AgCu2HfSe4 (I-42m)

This crystal was derived from AgCu2SnSe4 (I-42m) by replacing Sn by Hf.

r2SCAN: meta-GGA DFT (VASP), gave the structure
PBEsol: plane-wave DFT (VASP), relaxed for itself
SevenNet-l3i5: machine-learned potential, relaxed for itself

Computing times, on virtual CPUs of a shared AMD EPYC server
Method | k-points | One run
r2SCAN (VASP) | 9×9×9 | 5.5 min on 16 CPUs
PBEsol (VASP) | 9×9×9 | 3.4 min on 2 CPUs
SevenNet-l3i5 | n/a | under 1 s on 1 CPU
One run is the wall time to compute the 8-atom cell from scratch, at fixed geometry with those k-points, plus any analysis of its bands, orbitals and charges, which differs between methods.

The density of states is a broadened average over interpolated bands, and can be 20% or more from the value at the Fermi level itself.

The crystal is tetragonal (I-42m). Its primitive cell in POSCAR format:
AgCu2HfSe4
1.0
-2.8588 2.8588 5.8394
2.8588 -2.8588 5.8394
2.8588 2.8588 -5.8394
Cu Se Ag Hf
2 4 1 1
Direct
0.25 0.75 0.5
0.75 0.25 0.5
0.1217 0.6051 0
0.3949 0.3949 0.5166
0.6051 0.1217 0
0.8783 0.8783 0.4834
0 0 0
0.5 0.5 0

Property | r2SCAN | PBEsol | SevenNet-l3i5
Formation energy (eV/atom) | −0.566 | −0.410 | −0.463
Volume per atom (Å³) | 23.86 | 23.11 | 24.69
Bulk modulus (GPa) | n/a | n/a | 55
Density of states at E_F (states/eV per atom) | 0.90 | 0.83 | n/a

It has no band gap in r2SCAN, and the states at the Fermi level are mainly Cu d and Se p.

At 0 K, SevenNet-l3i5 finds no imaginary vibration in a supercell of 64 atoms.